Relaxed structures: Fe6GaGe

One point defect at a time was put into Fe6GaGe: Fe vacancy (site 1 of 2); Fe vacancy (site 2 of 2). The perfect cell has 24 atoms. Its lattice was held, and the atoms relaxed.

A neutral Fe vacancy (site 1 of 2) in Fe6GaGe (P-6m2), 24-atom cell, spin-polarized, relaxed in PBEsol:
23
Lattice="5.0758 0 4.1247 -2.5379 4.3958 4.1247 -2.5379 -4.3958 4.1247" pbc="T T T"
Ga -2.515 -4.355 4.135
Fe 1.209 -2.218 4.12
Ga -0.024 -0.041 4.114
Fe 2.535 0.038 4.122
Fe -1.303 2.181 4.128
Fe 1.31 2.172 4.121
Ge -2.517 -1.48 6.146
Fe -1.22 -3.625 6.174
Fe 1.242 -3.633 6.2
Fe -0.007 -1.529 6.153
Ge 2.561 -1.476 6.229
Fe -1.308 0.741 6.174
Fe 3.781 0.748 6.187
Fe -3.755 0.77 6.222
Fe 1.311 0.755 6.181
Fe -2.547 2.869 6.2
Ge 0.002 2.929 6.187
Fe 2.54 2.883 6.193
Fe 1.208 -2.209 8.243
Ga -0.016 0.009 8.249
Fe -2.55 0.062 8.254
Fe 2.517 0.059 8.256
Fe 1.312 2.176 8.253

A neutral Fe vacancy (site 2 of 2) in Fe6GaGe (P-6m2), 24-atom cell, spin-polarized, relaxed in PBEsol:
23
Lattice="5.0758 0 4.1247 -2.5379 4.3958 4.1247 -2.5379 -4.3958 4.1247" pbc="T T T"
Fe -1.247 -2.226 4.112
Fe 1.21 -2.23 4.148
Ga -0.003 0.002 4.125
Fe 2.536 0.067 4.102
Fe -1.317 2.173 4.129
Fe -1.2 -3.647 6.183
Ge -2.518 -1.477 6.187
Fe 0.02 -1.533 6.191
Ge 2.514 -1.509 6.177
Fe 1.309 0.746 6.183
Fe 3.77 0.742 6.18
Fe -3.724 0.755 6.197
Fe -1.296 0.759 6.194
Fe 2.56 2.847 6.177
Fe -2.529 2.889 6.192
Ge 0.026 2.973 6.197
Fe 1.214 -2.218 8.215
Fe 2.536 0.054 8.246
Fe 1.288 2.187 8.249
Fe -1.233 -2.203 8.263
Ga -0.025 0.02 8.299
Fe -2.548 0.058 8.284
Ga -0.03 0.012 12.325
